Relaxed structures: Fe3Ge

Biaxial strain was applied to Fe3Ge in the (110) plane. Positive strain is tensile. The atoms and the rest of the lattice relaxed, so that the only stress is the imposed one.

Fe3Ge (Fm-3m), spin-polarized, relaxed in HISS (doubtful: the run may have ended in a false, metastable or unconverged electronic or spin state):
{"group": "Fm-3m", "cell": {"a": 5.884}, "sites": [["Fe", "4a", 0, 0, 0], ["Fe", "8c", 0.25, 0.25, 0.25], ["Ge", "4b", 0, 0, 0.5]]}

Fe3Ge (Fm-3m), +1% biaxial strain in the (110) plane, spin-polarized, relaxed in r2SCAN:
{"group": "Immm", "cell": {"a": 4.023, "b": 4.108, "c": 5.81}, "sites": [["Fe", "2a", 0, 0, 0], ["Fe", "4j", 0, 0.5, 0.2497], ["Ge", "2c", 0, 0, 0.5]]}

Fe3Ge (Fm-3m), +2% biaxial strain in the (110) plane, spin-polarized, relaxed in r2SCAN:
{"group": "Immm", "cell": {"a": 3.98, "b": 4.149, "c": 5.867}, "sites": [["Fe", "2a", 0, 0, 0], ["Fe", "4j", 0, 0.5, 0.2499], ["Ge", "2c", 0, 0, 0.5]]}

Fe3Ge (Fm-3m), +3% biaxial strain in the (110) plane, spin-polarized, relaxed in r2SCAN:
{"group": "Immm", "cell": {"a": 3.946, "b": 4.189, "c": 5.925}, "sites": [["Fe", "2a", 0, 0, 0], ["Fe", "4j", 0, 0.5, 0.2502], ["Ge", "2c", 0, 0, 0.5]]}

Fe3Ge (Fm-3m), +3% biaxial strain in the (110) plane, spin-polarized, relaxed in PBEsol:
{"group": "Immm", "cell": {"a": 3.894, "b": 4.101, "c": 5.8}, "sites": [["Fe", "2a", 0, 0, 0], ["Fe", "4j", 0, 0.5, 0.2495], ["Ge", "2c", 0, 0, 0.5]]}

Fe3Ge (Fm-3m), +3% biaxial strain in the (110) plane, spin-polarized, relaxed in HSE06 (doubtful: the cells may be in different spin or electronic states, so their differences needn't come from the stated change):
{"group": "Immm", "cell": {"a": 3.959, "b": 4.276, "c": 6.047}, "sites": [["Fe", "2a", 0, 0, 0], ["Fe", "4j", 0, 0.5, 0.2523], ["Ge", "2c", 0, 0, 0.5]]}

Fe3Ge (Fm-3m), +3% biaxial strain in the (110) plane, spin-polarized, relaxed in HISS (doubtful: the cells may be in different spin or electronic states, so their differences needn't come from the stated change):
{"group": "Immm", "cell": {"a": 3.977, "b": 4.283, "c": 6.057}, "sites": [["Fe", "2a", 0, 0, 0], ["Fe", "4j", 0, 0.5, 0.2529], ["Ge", "2c", 0, 0, 0.5]]}

Fe3Ge (Fm-3m), +3% biaxial strain in the (110) plane, other dimensions held, spin-polarized, relaxed in r2SCAN:
{"group": "Immm", "cell": {"a": 4.067, "b": 4.189, "c": 5.925}, "sites": [["Fe", "2a", 0, 0, 0], ["Fe", "4j", 0, 0.5, 0.2499], ["Ge", "2c", 0, 0, 0.5]]}

Fe3Ge (Fm-3m), +3% biaxial strain in the (110) plane, other dimensions held, spin-polarized, relaxed in PBEsol:
{"group": "Immm", "cell": {"a": 3.982, "b": 4.101, "c": 5.8}, "sites": [["Fe", "2a", 0, 0, 0], ["Fe", "4j", 0, 0.5, 0.2496], ["Ge", "2c", 0, 0, 0.5]]}
